Relaxed structures: BaPbHgO2Cl2

In BaPbHgO2Cl2, every Ba atom was replaced by Ca or Sr. Each began in the structure of BaPbHgO2Cl2, and the atoms and the lattice relaxed within its symmetry.

BaPbHgO2Cl2 (Cm), relaxed in HSE06 (our DFT code):
{"group": "Cm", "cell": {"a": 11.876, "b": 4.085, "c": 8.08, "beta": 121.1}, "sites": [["Ba", "2a", 0.004, 0, 0.011], ["Cl", "2a", 0.1026, 0.5, 0.3707], ["Cl", "2a", 0.2377, 0.5, 0.0606], ["Hg", "2a", 0.1789, 0, 0.727], ["O", "2a", 0.3665, 0, 0.7946], ["O", "2a", 0.4922, 0.5, 0.6637], ["Pb", "2a", 0.378, 0, 0.5231]]}

BaPbHgO2Cl2 (Cm), relaxed in WC (SIESTA):
{"group": "Cm", "cell": {"a": 11.841, "b": 4.068, "c": 7.675, "beta": 121.01}, "sites": [["Ba", "2a", 0.0013, 0, 0.0113], ["Cl", "2a", 0.1063, 0.5, 0.3897], ["Cl", "2a", 0.2384, 0.5, 0.0647], ["Hg", "2a", 0.1802, 0, 0.7288], ["O", "2a", 0.3715, 0, 0.8017], ["O", "2a", 0.488, 0.5, 0.6546], ["Pb", "2a", 0.3742, 0, 0.4999]]}

CaPbHgO2Cl2 (Cm), relaxed in PBEsol (our DFT code):
{"group": "Cm", "cell": {"a": 11.942, "b": 3.715, "c": 7.573, "beta": 122.1}, "sites": [["Ca", "2a", 0.0089, 0, 0.9933], ["Cl", "2a", 0.0648, 0.5, 0.3354], ["Cl", "2a", 0.2211, 0.5, 0.0802], ["Hg", "2a", 0.1955, 0, 0.7451], ["O", "2a", 0.0078, 0, 0.678], ["O", "2a", 0.3827, 0, 0.8184], ["Pb", "2a", 0.3791, 0, 0.5002]]}

CaPbHgO2Cl2 (Cm), relaxed in r2SCAN (our DFT code):
{"group": "Cm", "cell": {"a": 12.012, "b": 3.731, "c": 7.698, "beta": 122.17}, "sites": [["Ca", "2a", 0.01, 0, 0.9945], ["Cl", "2a", 0.0645, 0.5, 0.3324], ["Cl", "2a", 0.2214, 0.5, 0.0773], ["Hg", "2a", 0.1949, 0, 0.7444], ["O", "2a", 0.0075, 0, 0.6784], ["O", "2a", 0.3821, 0, 0.817], ["Pb", "2a", 0.3794, 0, 0.5067]]}

CaPbHgO2Cl2 (Cm), relaxed in WC (SIESTA):
{"group": "Cm", "cell": {"a": 12.002, "b": 3.748, "c": 7.512, "beta": 122.72}, "sites": [["Ca", "2a", 0.0055, 0, 0.9893], ["Cl", "2a", 0.0807, 0.5, 0.353], ["Cl", "2a", 0.2239, 0.5, 0.0733], ["Hg", "2a", 0.1923, 0, 0.7433], ["O", "2a", 0.0017, 0, 0.6751], ["O", "2a", 0.3836, 0, 0.8228], ["Pb", "2a", 0.3721, 0, 0.494]]}

SrPbHgO2Cl2 (Cm), relaxed in PBEsol (our DFT code):
{"group": "Cm", "cell": {"a": 11.795, "b": 3.885, "c": 7.685, "beta": 121.65}, "sites": [["Cl", "2a", 0.0809, 0.5, 0.3529], ["Cl", "2a", 0.2336, 0.5, 0.0758], ["Hg", "2a", 0.1874, 0, 0.7364], ["O", "2a", 0.3764, 0, 0.8086], ["O", "2a", 0.4979, 0.5, 0.6673], ["Pb", "2a", 0.3761, 0, 0.5042], ["Sr", "2a", 0.0076, 0, 0.0054]]}

SrPbHgO2Cl2 (Cm), relaxed in r2SCAN (our DFT code):
{"group": "Cm", "cell": {"a": 11.867, "b": 3.909, "c": 7.827, "beta": 121.73}, "sites": [["Cl", "2a", 0.082, 0.5, 0.3507], ["Cl", "2a", 0.2342, 0.5, 0.0718], ["Hg", "2a", 0.1864, 0, 0.7354], ["O", "2a", 0.3753, 0, 0.8067], ["O", "2a", 0.4976, 0.5, 0.6689], ["Pb", "2a", 0.3764, 0, 0.5113], ["Sr", "2a", 0.0079, 0, 0.0059]]}

SrPbHgO2Cl2 (Cm), relaxed in WC (SIESTA):
{"group": "Cm", "cell": {"a": 11.884, "b": 3.912, "c": 7.565, "beta": 121.78}, "sites": [["Cl", "2a", 0.092, 0.5, 0.3673], ["Cl", "2a", 0.2351, 0.5, 0.0707], ["Hg", "2a", 0.1857, 0, 0.7363], ["O", "2a", 0.377, 0, 0.8121], ["O", "2a", 0.4941, 0.5, 0.6647], ["Pb", "2a", 0.3727, 0, 0.4969], ["Sr", "2a", 0.0031, 0, 0.0027]]}

SrPbHgO2Cl2 (Cm), held on the lattice of BaPbHgO2Cl2, relaxed in HSE06 (our DFT code):
{"group": "Cm", "cell": {"a": 11.876, "b": 4.085, "c": 8.086, "beta": 121.13}, "sites": [["Cl", "2a", 0.091, 0.5, 0.3418], ["Cl", "2a", 0.2289, 0.5, 0.0518], ["Hg", "2a", 0.1845, 0, 0.7398], ["O", "2a", 0.3728, 0, 0.8076], ["O", "2a", 0.4968, 0.5, 0.6757], ["Pb", "2a", 0.3823, 0, 0.5333], ["Sr", "2a", 0.0034, 0, 0.0007]]}

SrPbHgO2Cl2 (Cm), held on the lattice of BaPbHgO2Cl2, relaxed in PBEsol (our DFT code):
{"group": "Cm", "cell": {"a": 11.709, "b": 4.048, "c": 7.849, "beta": 121.02}, "sites": [["Cl", "2a", 0.0865, 0.5, 0.3513], ["Cl", "2a", 0.2305, 0.5, 0.063], ["Hg", "2a", 0.1862, 0, 0.7377], ["O", "2a", 0.3772, 0, 0.8106], ["O", "2a", 0.4954, 0.5, 0.6693], ["Pb", "2a", 0.3804, 0, 0.5171], ["Sr", "2a", 0.0036, 0, 0.0016]]}

SrPbHgO2Cl2 (Cm), held on the lattice of BaPbHgO2Cl2, relaxed in r2SCAN (our DFT code):
{"group": "Cm", "cell": {"a": 11.817, "b": 4.074, "c": 8.028, "beta": 121.23}, "sites": [["Cl", "2a", 0.0893, 0.5, 0.3472], ["Cl", "2a", 0.2311, 0.5, 0.0569], ["Hg", "2a", 0.1846, 0, 0.7369], ["O", "2a", 0.3751, 0, 0.8083], ["O", "2a", 0.4954, 0.5, 0.6729], ["Pb", "2a", 0.3804, 0, 0.5261], ["Sr", "2a", 0.004, 0, 0.0024]]}

SrPbHgO2Cl2 (Cm), held on the lattice of BaPbHgO2Cl2, relaxed in WC (SIESTA):
{"group": "Cm", "cell": {"a": 11.839, "b": 4.068, "c": 7.676, "beta": 121.03}, "sites": [["Cl", "2a", 0.0958, 0.5, 0.3683], ["Cl", "2a", 0.2324, 0.5, 0.0611], ["Hg", "2a", 0.1851, 0, 0.737], ["O", "2a", 0.3778, 0, 0.8139], ["O", "2a", 0.4926, 0.5, 0.6657], ["Pb", "2a", 0.3782, 0, 0.5071], ["Sr", "2a", 0.4979, 0.5, 0.9976]]}
